Relaxed structures: AuAsO4

In AuAsO4, a fraction x of the As atoms was replaced by P. Every composition used one cell of 12 atoms with 2 of these sites, and the atoms and the lattice relaxed.

AuAsO4 (I-4), relaxed in PBEsol (VASP):
{"group": "I-4", "cell": {"a": 6.037, "c": 4.503}, "sites": [["As", "2c", 0, 0.5, 0.25], ["Au", "2a", 0, 0, 0], ["O", "8g", 0.1196, 0.3063, 0.0162]]}

AuAsO4 (I-4), relaxed in vdW-DF3-opt2 (Quantum ESPRESSO):
{"group": "I-4", "cell": {"a": 6.079, "c": 4.462}, "sites": [["As", "2c", 0, 0.5, 0.25], ["Au", "2a", 0, 0, 0], ["O", "8g", 0.1232, 0.3069, 0.012]]}

AuAsO4 (I-4), relaxed in WC (Quantum ESPRESSO):
{"group": "I-4", "cell": {"a": 6.044, "c": 4.55}, "sites": [["As", "2c", 0, 0.5, 0.25], ["Au", "2a", 0, 0, 0], ["O", "8g", 0.1227, 0.3068, 0.0166]]}

AuAsO4 (I-4), relaxed in rSCAN (VASP):
{"group": "I-4", "cell": {"a": 6.041, "c": 4.447}, "sites": [["As", "2c", 0, 0.5, 0.25], ["Au", "2a", 0, 0, 0], ["O", "8g", 0.1186, 0.3077, 0.0181]]}

AuAsO4 (I-4), relaxed in vdW-DF (SIESTA):
{"group": "I-4", "cell": {"a": 6.177, "c": 4.575}, "sites": [["As", "2c", 0, 0.5, 0.25], ["Au", "2a", 0, 0, 0], ["O", "8g", 0.1263, 0.3088, 0.0157]]}

Au2AsPO8 (P-4), relaxed in r2SCAN (VASP):
{"group": "P-4", "cell": {"a": 5.981, "c": 4.382}, "sites": [["As", "1d", 0.5, 0.5, 0.5], ["Au", "2g", 0, 0.5, 0.2354], ["O", "4h", 0.1031, 0.1821, 0.2081], ["O", "4h", 0.3089, 0.6227, 0.2642], ["P", "1a", 0, 0, 0]]}

Au2AsPO8 (P-4), relaxed in vdW-DF3-opt2 (Quantum ESPRESSO):
{"group": "P-4", "cell": {"a": 6.014, "c": 4.365}, "sites": [["As", "1d", 0.5, 0.5, 0.5], ["Au", "2g", 0, 0.5, 0.2352], ["O", "4h", 0.106, 0.1817, 0.2123], ["O", "4h", 0.308, 0.6275, 0.2578], ["P", "1a", 0, 0, 0]]}

Au2AsPO8 (P-4), relaxed in WC (Quantum ESPRESSO):
{"group": "P-4", "cell": {"a": 5.985, "c": 4.451}, "sites": [["As", "1d", 0.5, 0.5, 0.5], ["Au", "2g", 0, 0.5, 0.2351], ["O", "4h", 0.1054, 0.1825, 0.2079], ["O", "4h", 0.308, 0.6258, 0.2614], ["P", "1a", 0, 0, 0]]}

Au2AsPO8 (P-4), relaxed in rSCAN (VASP):
{"group": "P-4", "cell": {"a": 5.977, "c": 4.354}, "sites": [["As", "1d", 0.5, 0.5, 0.5], ["Au", "2g", 0, 0.5, 0.2353], ["O", "4h", 0.1027, 0.1821, 0.2089], ["O", "4h", 0.3088, 0.6225, 0.2633], ["P", "1a", 0, 0, 0]]}

Au2AsPO8 (P-4), relaxed in vdW-DF (SIESTA):
{"group": "P-4", "cell": {"a": 6.084, "c": 4.499}, "sites": [["As", "1d", 0.5, 0.5, 0.5], ["Au", "2g", 0, 0.5, 0.2348], ["O", "4h", 0.112, 0.1787, 0.2075], ["O", "4h", 0.3103, 0.6335, 0.2642], ["P", "1a", 0, 0, 0]]}

AuPO4 (I-4), relaxed in PBEsol (VASP):
{"group": "I-4", "cell": {"a": 5.924, "c": 4.287}, "sites": [["Au", "2a", 0, 0, 0], ["O", "8g", 0.1064, 0.3169, 0.0357], ["P", "2c", 0, 0.5, 0.25]]}

AuPO4 (I-4), relaxed in r2SCAN (VASP):
{"group": "I-4", "cell": {"a": 5.919, "c": 4.266}, "sites": [["Au", "2a", 0, 0, 0], ["O", "8g", 0.1074, 0.3184, 0.0374], ["P", "2c", 0, 0.5, 0.25]]}

AuPO4 (I-4), relaxed in vdW-DF3-opt2 (Quantum ESPRESSO):
{"group": "I-4", "cell": {"a": 5.946, "c": 4.25}, "sites": [["Au", "2a", 0, 0, 0], ["O", "8g", 0.111, 0.3187, 0.0339], ["P", "2c", 0, 0.5, 0.25]]}

AuPO4 (I-4), relaxed in rSCAN (VASP):
{"group": "I-4", "cell": {"a": 5.913, "c": 4.241}, "sites": [["Au", "2a", 0, 0, 0], ["O", "8g", 0.1071, 0.3183, 0.0368], ["P", "2c", 0, 0.5, 0.25]]}
